Relaxed structures: MnCo2Ni

One point defect at a time was put into MnCo2Ni: Co vacancy (next to 6 Co, 4 Mn and 2 Ni); Ni-on-Co antisite (next to 6 Co, 4 Mn and 2 Ni). The perfect cell has 32 atoms. Its lattice was held, and the atoms relaxed.

A neutral Co vacancy (next to 6 Co, 4 Mn and 2 Ni) in MnCo2Ni (Pmm2), 32-atom cell, spin-polarized, relaxed in PBE:
{"group": "Fmm2", "cell": {"a": 10.066, "b": 14.005, "c": 10.066}, "sites": [["Co", "4a", 0, 0, 0.8791], ["Co", "8b", 0.25, 0.25, 0.3796], ["Co", "8c", 0, 0.2496, 0.3797], ["Co", "8d", 0.2453, 0, 0.3792], ["Co", "16e", 0.1243, 0.1246, 0.496], ["Co", "16e", 0.1249, 0.125, 0.9963], ["Mn", "16e", 0.1235, 0.1224, 0.2516], ["Mn", "16e", 0.1261, 0.1243, 0.7496], ["Ni", "4a", 0, 0, 0.1253], ["Ni", "4a", 0, 0, 0.6184], ["Ni", "8b", 0.25, 0.25, 0.124], ["Ni", "8c", 0, 0.249, 0.126], ["Ni", "8d", 0.2499, 0, 0.6235]]}

A neutral Ni-on-Co antisite (next to 6 Co, 4 Mn and 2 Ni) in MnCo2Ni (Pmm2), 32-atom cell, spin-polarized, relaxed in PBE:
{"group": "Fmm2", "cell": {"a": 10.066, "b": 14.005, "c": 10.066}, "sites": [["Co", "4a", 0, 0, 0.879], ["Co", "8b", 0.25, 0.25, 0.3798], ["Co", "8c", 0, 0.2498, 0.8795], ["Co", "8d", 0.2495, 0, 0.3797], ["Co", "16e", 0.125, 0.1248, 0.9956], ["Co", "16e", 0.1258, 0.1256, 0.4969], ["Mn", "16e", 0.1242, 0.1249, 0.7503], ["Mn", "16e", 0.1261, 0.1253, 0.2499], ["Ni", "4a", 0, 0, 0.1247], ["Ni", "4a", 0, 0, 0.3778], ["Ni", "4a", 0, 0, 0.6226], ["Ni", "8b", 0.25, 0.25, 0.1243], ["Ni", "8c", 0, 0.2496, 0.1246], ["Ni", "8d", 0.2494, 0, 0.6248]]}
